Relaxed structures: SiGeS2Se2

In SiGeS2Se2, every Si atom was replaced by Ti, Zr or Pb. Each began in the structure of SiGeS2Se2, and the atoms and the lattice relaxed within its symmetry.

SiGeS2Se2 (P-3m1), relaxed in LDA (GPAW):
{"group": "P-3m1", "cell": {"a": 3.393, "c": 11.802}, "sites": [["Ge", "1b", 0, 0, 0.5], ["S", "2d", "1/3", "2/3", 0.8912], ["Se", "2d", "1/3", "2/3", 0.3688], ["Si", "1a", 0, 0, 0]]}

SiGeS2Se2 (P-3m1), relaxed in r2SCAN+rVV10 (VASP):
{"group": "P-3m1", "cell": {"a": 3.436, "c": 12.122}, "sites": [["Ge", "1b", 0, 0, 0.5], ["S", "2d", "1/3", "2/3", 0.1054], ["Se", "2d", "1/3", "2/3", 0.6264], ["Si", "1a", 0, 0, 0]]}

SiGeS2Se2 (P-3m1), relaxed in vdW-DF2 (SIESTA):
{"group": "P-3m1", "cell": {"a": 3.606, "c": 12.43}, "sites": [["Ge", "1b", 0, 0, 0.5], ["S", "2d", "1/3", "2/3", 0.894], ["Se", "2d", "1/3", "2/3", 0.369], ["Si", "1a", 0, 0, 0]]}

TiGeS2Se2 (P-3m1), relaxed in LDA (GPAW):
{"group": "P-3m1", "cell": {"a": 3.438, "c": 11.357}, "sites": [["Ge", "1b", 0, 0, 0.5], ["S", "2d", "1/3", "2/3", 0.1211], ["Se", "2d", "1/3", "2/3", 0.6355], ["Ti", "1a", 0, 0, 0]]}

TiGeS2Se2 (P-3m1), relaxed in r2SCAN+rVV10 (VASP):
{"group": "P-3m1", "cell": {"a": 3.508, "c": 11.887}, "sites": [["Ge", "1b", 0, 0, 0.5], ["S", "2d", "1/3", "2/3", 0.1153], ["Se", "2d", "1/3", "2/3", 0.6275], ["Ti", "1a", 0, 0, 0]]}

ZrGeS2Se2 (P-3m1), relaxed in LDA (GPAW):
{"group": "P-3m1", "cell": {"a": 3.562, "c": 11.528}, "sites": [["Ge", "1b", 0, 0, 0.5], ["S", "2d", "1/3", "2/3", 0.1273], ["Se", "2d", "1/3", "2/3", 0.6298], ["Zr", "1a", 0, 0, 0]]}

ZrGeS2Se2 (started in P-3m1), relaxed in r2SCAN+rVV10 (VASP):
{"group": "C2/m", "cell": {"a": 6.292, "b": 3.633, "c": 12.018, "beta": 90.01}, "sites": [["Ge", "2c", 0, 0, 0.5], ["S", "4i", 0.1666, 0.5, 0.8782], ["Se", "4i", 0.1666, 0.5, 0.3766], ["Zr", "2a", 0, 0, 0]]}

PbGeS2Se2 (C2/m), unstable to distortion according to a learned potential, relaxed in LDA (GPAW):
{"group": "C2/m", "cell": {"a": 6.696, "b": 3.813, "c": 9.875, "beta": 95.76}, "sites": [["Ge", "2c", 0, 0, 0.5], ["Pb", "2a", 0, 0, 0], ["S", "4i", 0.1826, 0.5, 0.1653], ["Se", "4i", 0.1773, 0.5, 0.6464]]}

PbGeS2Se2 (C2/m), unstable to distortion according to a learned potential, relaxed in vdW-DF2 (SIESTA):
{"group": "C2/m", "cell": {"a": 7.438, "b": 4.1, "c": 10.499, "beta": 97.37}, "sites": [["Ge", "2c", 0, 0, 0.5], ["Pb", "2a", 0, 0, 0], ["S", "4i", 0.1934, 0.5, 0.1623], ["Se", "4i", 0.1794, 0.5, 0.6474]]}

TiGeS2Se2 (C2/m), held on the lattice of SiGeS2Se2, relaxed in rVV10 (our DFT code):
{"group": "C2/m", "cell": {"a": 6.049, "b": 3.493, "c": 12.095, "beta": 90.01}, "sites": [["Ge", "2c", 0, 0, 0.5], ["S", "4i", 0.1667, 0.5, 0.1164], ["Se", "4i", 0.1667, 0.5, 0.632], ["Ti", "2a", 0, 0, 0]]}

TiGeS2Se2 (started in C2/m), held on the lattice of SiGeS2Se2, relaxed in LDA (GPAW):
{"group": "P-3m1", "cell": {"a": 3.393, "c": 11.802}, "sites": [["Ge", "1b", 0, 0, 0.5], ["S", "2d", "1/3", "2/3", 0.1185], ["Se", "2d", "1/3", "2/3", 0.632], ["Ti", "1a", 0, 0, 0]]}

TiGeS2Se2 (started in C2/m), held on the lattice of SiGeS2Se2, relaxed in r2SCAN+rVV10 (VASP):
{"group": "P-3m1", "cell": {"a": 3.436, "c": 12.115}, "sites": [["Ge", "1b", 0, 0, 0.5], ["S", "2d", "1/3", "2/3", 0.1157], ["Se", "2d", "1/3", "2/3", 0.6269], ["Ti", "1a", 0, 0, 0]]}
